K2RuZnC6N6 (Fm-3m)

This crystal was modelled from Cs2RuZnC6N6 (Fm-3m) by replacing Cs by K.

How was it computed?
We optimised the atoms and lattice with plane-wave HSE06 in VASP, keeping the symmetry. For comparison we relaxed it with r2SCAN (VASP) and the machine-learned potential MACE-MPA-0.

Computing times, on virtual CPUs of a shared Intel Xeon server
Method | k-points | One run
HSE06 (VASP) | 3×3×3 | not given
r2SCAN (VASP) | 4×4×4 | not given
rSCAN (VASP) | 4×4×4 | not given
TASK (VASP) | 4×4×4 | not given
revPBE0 (VASP) | 2×2×2 | not given
HSE06+BSE (VASP) | 4×4×4 | not given
MACE-MPA-0 | n/a | under 1 s on 1 CPU
PBEsol+DMFT (w2dynamics) | 6×6×6 | 15 min on 8 CPUs
One run is the wall time to compute the 16-atom cell from scratch, at fixed geometry with those k-points, plus any analysis of its bands, orbitals and charges, which differs between methods. Semilocal runs correct the energies, forces and stresses of HSE06 (VASP) for a coarse k-mesh, and a single run's time leaves them out. The time of a method with +BSE in its name includes its semilocal bands and screening, but not the run whose gap it borrows. DMFT's k-points and times are for primitive cells, which can have fewer atoms, and one run covers its bands and all the iterations of its loop.

A machine-learned potential finds that this structure, once disturbed, distorts and gains at least 26 meV per atom. The formation energy's elemental references include diamond-cubic C.

Where are the atoms?
data_K2RuZnC6N6
_symmetry_space_group_name_H-M 'Fm-3m'
_symmetry_Int_Tables_number 225
_cell_length_a 10.608
_cell_length_b 10.608
_cell_length_c 10.608
_cell_angle_alpha 90
_cell_angle_beta 90
_cell_angle_gamma 90
loop_
_atom_site_label
_atom_site_fract_x
_atom_site_fract_y
_atom_site_fract_z
C1 0 0 0.3108
N1 0 0 0.2009
Zn1 0 0 0
Ru1 0 0 0.5
K1 0.25 0.25 0.25

Zn has 6 N at 2.13 Å; Ru has 6 C at 2.01 Å.

What is known of its stability?
At 0 K, PBEsol in the program VASP finds it unstable, with imaginary vibration at the zone centre (down to 79i cm⁻¹).

What does the calculation predict?
Property | HSE06 | r2SCAN | MACE-MPA-0
Band gap (eV) | 4.90 | 4.26 | n/a
Formation energy (eV/atom) | −0.179 | −0.230 | −0.175
Volume per atom (Å³) | 18.65 | 18.48 | 18.75
Harmonic-mean electron mass (m_e) | n/a | 0.656 | n/a
Harmonic-mean hole mass (m_e) | n/a | 1.83 | n/a
Highest TO phonon at Γ (cm⁻¹) | n/a | n/a | 2169

In HSE06 the gap is indirect. TASK in the program VASP disagrees on the harmonic-mean electron mass, giving 1.387 m_e. Dynamical mean-field theory (PBEsol+DMFT in w2dynamics; U = 4.8 eV and J = 0.62 eV on Ru d; a static U of 6 eV on N p) describes the paramagnet at 600 K. Such results depend on U and J, and a gap is typically 0.6 eV off. The paramagnet is an insulator, whose states are 64% Ru d just below the gap and 1% just above. It has a gap of about 4.5 eV and no large unscreened d moment. Excitons were added by the Bethe-Salpeter equation (HSE06+BSE, in VASP), on PBEsol bands moved rigidly to the gap of HSE06. In tests, such excitons' binding energies lay up to 35% above those of published calculations. The ions are held still. In a polar crystal their screening weakens the real binding, at times severalfold if it is well under 1 eV. The equation's k-mesh and limited bands can put its refractive index 5% off, or 10% near the absorption edge. HSE06's gap is often 1 to 3 eV too narrow in a wide-gap crystal, and about 1 eV in a thin film, which puts the excitons too low by as much, and an index up to 15% too high. In HSE06+BSE, the lowest direct exciton's binding energy is 1.30 eV, the lowest bright exciton's energy is 4.42 eV and the mean refractive index at 589 nm is 1.82. The binding energy counts from the smallest direct gap, and that exciton is dark or weak.